Relaxed structures: Pt2Au2Cu3

One point defect at a time was put into Pt2Au2Cu3: Pt-on-Cu antisite (next to 4 Au, 6 Cu and 2 Pt); Cu-on-Au antisite; Pt-on-Au antisite. The perfect cell has 28 atoms. Its lattice was held, and the atoms relaxed.

Pt2Au2Cu3 (P-1), relaxed in PBEsol:
{"group": "P-1", "cell": {"a": 2.773, "b": 5.969, "c": 6.664, "alpha": 68.04, "beta": 90.0, "gamma": 76.57}, "sites": [["Au", "2i", 0.291, 0.418, 0.8607], ["Cu", "1a", 0, 0, 0], ["Cu", "2i", 0.4298, 0.1407, 0.2876], ["Pt", "2i", 0.1333, 0.7343, 0.4279]]}

A neutral Pt-on-Cu antisite (next to 4 Au, 6 Cu and 2 Pt) in Pt2Au2Cu3 (P-1), 28-atom cell, relaxed in r2SCAN:
{"group": "P-1", "cell": {"a": 7.212, "b": 7.271, "c": 8.12, "alpha": 107.55, "beta": 91.31, "gamma": 94.23}, "sites": [["Au", "2i", 0.1074, 0.82, 0.6754], ["Au", "2i", 0.152, 0.4283, 0.5624], ["Au", "2i", 0.3601, 0.0742, 0.9277], ["Au", "2i", 0.4012, 0.6775, 0.8139], ["Cu", "1h", 0.5, 0.5, 0.5], ["Cu", "2i", 0.0351, 0.6067, 0.8953], ["Cu", "2i", 0.2121, 0.6447, 0.3516], ["Cu", "2i", 0.2459, 0.2477, 0.2451], ["Cu", "2i", 0.2814, 0.8542, 0.1429], ["Cu", "2i", 0.4658, 0.8967, 0.6047], ["Pt", "1a", 0, 0, 0], ["Pt", "2i", 0.0635, 0.2245, 0.7893], ["Pt", "2i", 0.1918, 0.0314, 0.4545], ["Pt", "2i", 0.3098, 0.4718, 0.043], ["Pt", "2i", 0.444, 0.2815, 0.7038]]}

A neutral Pt-on-Cu antisite (next to 4 Au, 6 Cu and 2 Pt) in Pt2Au2Cu3 (P-1), 28-atom cell, relaxed in PBEsol:
{"group": "P-1", "cell": {"a": 7.143, "b": 7.218, "c": 8.104, "alpha": 107.92, "beta": 91.52, "gamma": 93.71}, "sites": [["Au", "2i", 0.107, 0.8205, 0.6753], ["Au", "2i", 0.1511, 0.4274, 0.5638], ["Au", "2i", 0.3597, 0.0745, 0.9276], ["Au", "2i", 0.4002, 0.6768, 0.815], ["Cu", "1h", 0.5, 0.5, 0.5], ["Cu", "2i", 0.0344, 0.6077, 0.894], ["Cu", "2i", 0.2133, 0.6421, 0.3528], ["Cu", "2i", 0.2472, 0.2479, 0.2462], ["Cu", "2i", 0.2819, 0.8561, 0.1428], ["Cu", "2i", 0.4664, 0.894, 0.6054], ["Pt", "1a", 0, 0, 0], ["Pt", "2i", 0.0629, 0.2247, 0.7893], ["Pt", "2i", 0.1916, 0.0299, 0.4556], ["Pt", "2i", 0.31, 0.4724, 0.0423], ["Pt", "2i", 0.4434, 0.2801, 0.7049]]}

A neutral Cu-on-Au antisite in Pt2Au2Cu3 (P-1), 28-atom cell, relaxed in r2SCAN:
28
Lattice="5.87 4.1892 -0.0066 2.6456 -2.7928 -6.1706 -3.2244 4.1892 -6.164" pbc="T T T"
Au 1.547 2.82 -11.526
Cu 3.702 4.198 -10.592
Pt -0.142 1.406 -9.719
Pt 2.202 -0.015 -8.785
Pt 2.221 2.797 -8.798
Pt 2.196 5.61 -8.77
Cu 4.244 1.363 -7.96
Cu -1.623 2.806 -7.962
Cu 4.238 4.2 -7.976
Au 0.561 1.397 -7.016
Au 6.421 2.733 -7.022
Au 0.58 4.248 -7.02
Cu 2.639 -0.016 -6.169
Cu 2.646 2.782 -6.158
Cu 2.606 5.666 -6.165
Cu 2.607 8.325 -6.163
Au 4.766 1.366 -5.345
Au -1.127 2.806 -5.318
Au 4.716 4.183 -5.325
Cu 1.055 1.398 -4.359
Cu 6.917 2.797 -4.373
Cu 1.061 4.173 -4.365
Pt 3.09 0.003 -3.555
Pt 3.1 2.788 -3.487
Pt 3.068 5.587 -3.546
Pt 5.409 4.165 -2.595
Cu 1.599 1.403 -1.797
Cu 3.776 2.792 -0.909

A neutral Cu-on-Au antisite in Pt2Au2Cu3 (P-1), 28-atom cell, relaxed in PBEsol:
28
Lattice="5.8062 4.1599 0.0228 2.5859 -2.7732 -6.142 -3.2203 4.1599 -6.1648" pbc="T T T"
Au 1.474 2.799 -11.48
Cu 3.613 4.17 -10.561
Pt -0.188 1.396 -9.684
Pt 2.133 -0.014 -8.766
Pt 2.154 2.776 -8.78
Pt 2.128 5.57 -8.752
Cu 4.151 1.353 -7.899
Cu -1.653 2.786 -7.931
Cu 4.144 4.171 -7.911
Au 0.518 1.387 -7.005
Au 6.312 2.719 -6.982
Au 0.534 4.213 -7.01
Cu 2.579 -0.016 -6.141
Cu 2.588 2.765 -6.132
Cu 2.55 5.615 -6.141
Cu 2.552 8.277 -6.139
Au 4.688 1.359 -5.299
Au -1.142 2.785 -5.303
Au 4.643 4.155 -5.276
Cu 1.029 1.387 -4.361
Cu 1.036 4.142 -4.371
Cu 6.828 2.779 -4.347
Pt 3.041 0.003 -3.518
Pt 3.049 2.768 -3.453
Pt 3.014 5.548 -3.51
Pt 5.337 4.137 -2.575
Cu 1.566 1.392 -1.764
Cu 3.728 2.773 -0.888

A neutral Pt-on-Au antisite in Pt2Au2Cu3 (P-1), 28-atom cell, relaxed in r2SCAN:
28
Lattice="5.87 4.1892 -0.0066 2.6456 -2.7928 -6.1706 -3.2244 4.1892 -6.164" pbc="T T T"
Au 1.507 2.792 -11.504
Cu 3.691 4.199 -10.576
Pt -0.146 1.4 -9.716
Pt 2.216 -0.008 -8.795
Pt 2.23 2.792 -8.8
Pt 2.207 5.598 -8.783
Cu 4.256 1.376 -7.962
Cu -1.619 2.795 -7.964
Cu 4.237 4.202 -7.974
Au 0.567 1.396 -7.021
Au 6.428 2.784 -7.02
Au 0.574 4.198 -7.018
Cu 2.639 -0.007 -6.168
Cu 2.647 2.79 -6.166
Cu 2.622 5.624 -6.164
Cu 2.618 8.348 -6.161
Au 4.737 1.388 -5.329
Au -1.134 2.795 -5.319
Au 4.716 4.197 -5.323
Cu 1.056 1.392 -4.366
Cu 6.914 2.8 -4.369
Cu 1.058 4.177 -4.366
Pt 3.081 -0.007 -3.55
Pt 3.092 2.789 -3.538
Pt 3.064 5.598 -3.545
Pt 5.432 4.182 -2.611
Cu 1.611 1.402 -1.797
Pt 3.777 2.792 -0.87

A neutral Pt-on-Au antisite in Pt2Au2Cu3 (P-1), 28-atom cell, relaxed in PBEsol:
28
Lattice="5.8062 4.1599 0.0228 2.5859 -2.7732 -6.142 -3.2203 4.1599 -6.1648" pbc="T T T"
Au 1.437 2.773 -11.457
Cu 3.606 4.169 -10.548
Pt -0.193 1.39 -9.679
Pt 2.147 -0.008 -8.777
Pt 2.16 2.772 -8.78
Pt 2.139 5.558 -8.763
Cu 4.159 1.369 -7.9
Cu -1.65 2.776 -7.932
Cu 4.142 4.171 -7.909
Au 0.523 1.386 -7.009
Au 6.32 2.765 -6.979
Au 0.528 4.168 -7.006
Cu 2.582 -0.007 -6.141
Cu 2.588 2.771 -6.139
Cu 2.566 5.578 -6.139
Cu 2.563 8.296 -6.136
Au 4.661 1.379 -5.283
Au -1.148 2.775 -5.303
Au 4.643 4.167 -5.275
Cu 1.031 1.383 -4.371
Cu 1.032 4.148 -4.372
Cu 6.826 2.779 -4.345
Pt 3.03 -0.006 -3.512
Pt 3.039 2.77 -3.499
Pt 3.012 5.558 -3.507
Pt 5.359 4.153 -2.591
Cu 1.574 1.391 -1.764
Pt 3.731 2.773 -0.856
